Relaxed structures: AuCuAl2O4

In AuCuAl2O4 at 9 GPa, every Au atom was replaced by Rb or Ag. Each began in the structure of AuCuAl2O4, and the atoms and the lattice relaxed at 9 GPa within its symmetry.

RbCuAl2O4 (P-6m2), at 9 GPa, relaxed in PBEsol (Quantum ESPRESSO):
{"group": "P-6m2", "cell": {"a": 2.868, "c": 12.31}, "sites": [["Al", "2g", 0, 0, 0.2745], ["Cu", "1f", "2/3", "1/3", 0.5], ["O", "2h", "1/3", "2/3", 0.1963], ["O", "2i", "2/3", "1/3", 0.3521], ["Rb", "1c", "1/3", "2/3", 0]]}

AgCuAl2O4 (P-6m2), at 9 GPa, relaxed in PBEsol (Quantum ESPRESSO):
{"group": "P-6m2", "cell": {"a": 2.813, "c": 11.639}, "sites": [["Ag", "1c", "1/3", "2/3", 0], ["Al", "2g", 0, 0, 0.2599], ["Cu", "1f", "2/3", "1/3", 0.5], ["O", "2h", "1/3", "2/3", 0.1774], ["O", "2i", "2/3", "1/3", 0.3426]]}
